TaWMo2As4 (Pmm2)

This crystal was built from WMoP2 (Imm2; itself made from MoP by substitution) by making a 2 + 2 superlattice of W and Ta (001) planes ({10-10} on the underlying hexagonal axes), then replacing P by As.

Method
The geometry is from PBE (420 eV cutoff) under symmetry constraints. Values from the machine-learned potential PET-MAD-S 1.6 and r2SCAN follow a separate relaxation.

Computing times, on virtual CPUs of a shared Intel Xeon (Granite Rapids) server
Method | k-points | One run
PBE | 10×5×3 | 6.8 min on 1 CPU
r2SCAN | 10×5×3 | 3 min on 4 CPUs
PET-MAD-S 1.6 | n/a | under 1 s on 1 CPU
One run is the wall time to compute the 16-atom cell from scratch, at fixed geometry with those k-points, plus any analysis of its bands, orbitals and charges, which differs between methods.

The density of states is a broadened average over interpolated bands, and can be 20% or more from the value at the Fermi level itself.

Structure
The crystal is orthorhombic, Pmm2 (No. 25), with a = 3.367 Å, b = 6.785 Å, c = 11.684 Å. Its sites are As 2h (1/2, 0.253, 0.0812), 2h (1/2, 0.245, 0.5855), 2g (0, 0.250, 0.8332), 2g (0, 0.252, 0.3336); Mo 1a (0, 0, 0.9977), 1a (0, 0, 0.5005), 1d (1/2, 1/2, 0.7510), 1d (1/2, 1/2, 0.2480); Ta 1c (1/2, 0, 0.2479), 1b (0, 1/2, 0.5023); W 1c (1/2, 0, 0.7533), 1b (0, 1/2, 0.9992).

Properties
Property | PBE | PET-MAD-S 1.6 | r2SCAN
Formation energy (eV/atom) | −0.203 | −0.241 | −0.257
Volume per atom (Å³) | 16.68 | 16.48 | 16.46
Bulk modulus (GPa) | n/a | 179 | n/a
Density of states within 0.4 eV of E_F (states/eV per atom) | 0.52 | n/a | 0.48

It has no band gap in PBE, and the states at the Fermi level are mainly Mo d and W d.

Stability
At 0 K, PET-MAD-S 1.6 finds no imaginary vibration in a supercell of 32 atoms.